Trigonal Na2ZnMnCl6 from first principles

Na2ZnMnCl6 was modelled from Na2CdMnCl6 (R3) by replacing Cd by Zn.

We optimised the atoms and lattice with plane-wave PBEsol in VASP, keeping the symmetry. We then ran the hybrid HSE06 (VASP) on the result. For comparison we relaxed it with the machine-learned potential PET-OMat-S.

Computing times, on virtual CPUs of a shared Intel Xeon server
Method | k-points | One run
PBEsol (VASP) | 5×5×5 | not given
r2SCAN (GPAW) | 5×5×5 | 11 min on 8 CPUs
HSE06 (VASP) | 3×3×3 | not given
DD-r2SCANH (VASP) | 3×3×3 | not given
PET-OMat-S | n/a | under 1 s on 1 CPU
PBEsol+DMFT (w2dynamics) | 6×6×6 | not given
One run is the wall time to compute the 10-atom cell from scratch, at fixed geometry with those k-points, plus any analysis of its bands, orbitals and charges, which differs between methods. One run of DD-r2SCANH (VASP) leaves out the run for its permittivity. DMFT's k-points and times are for primitive cells, which can have fewer atoms, and one run covers its bands and all the iterations of its loop.

The formation energy's elemental references include antiferromagnetic fcc Mn. The spins were started parallel, and another order may lie lower.

Trigonal, R3 (No. 146, hexagonal axes), with a = 6.631 Å, c = 17.022 Å
Na 3a (0, 0, 0.9926), 3a (0, 0, 0.4924)
Cl 9b (0.3237, 0.2672, 0.1133), 9b (0.0632, 0.3368, 0.2787)
Mn 3a (0, 0, 0.7037)
Zn 3a (0, 0, 0.2043)

At 0 K, PET-OMat-S finds no imaginary vibration in a supercell of 80 atoms.

Method | Band gap (eV) | Formation energy (eV/atom) | Spin moment per atom (μB) | Volume per atom (Å³)
PBEsol | 1.79 | −1.365 | 0.50 | 21.60
HSE06 | 4.18 | n/a | 0.50 | n/a
PET-OMat-S | n/a | −1.518 | n/a | 22.85

In PBEsol the valence edge is mainly Mn d and Cl p; the conduction edge is mainly Mn d. The hybrid DD-r2SCANH in the program VASP disagrees on the band gap, giving 5.65 eV. Dynamical mean-field theory (PBEsol+DMFT in w2dynamics; U = 6.8 eV and J = 0.76 eV on Mn d; a static U of 4 eV on Cl p) describes the paramagnet at 600 K. Such results depend on U and J, and a gap is typically 0.6 eV off. The paramagnet is an insulator, whose states are 41% Mn d just below the gap and 7% just above. It has a gap of about 4.0 eV and unscreened d moments of up to 4.8 μB.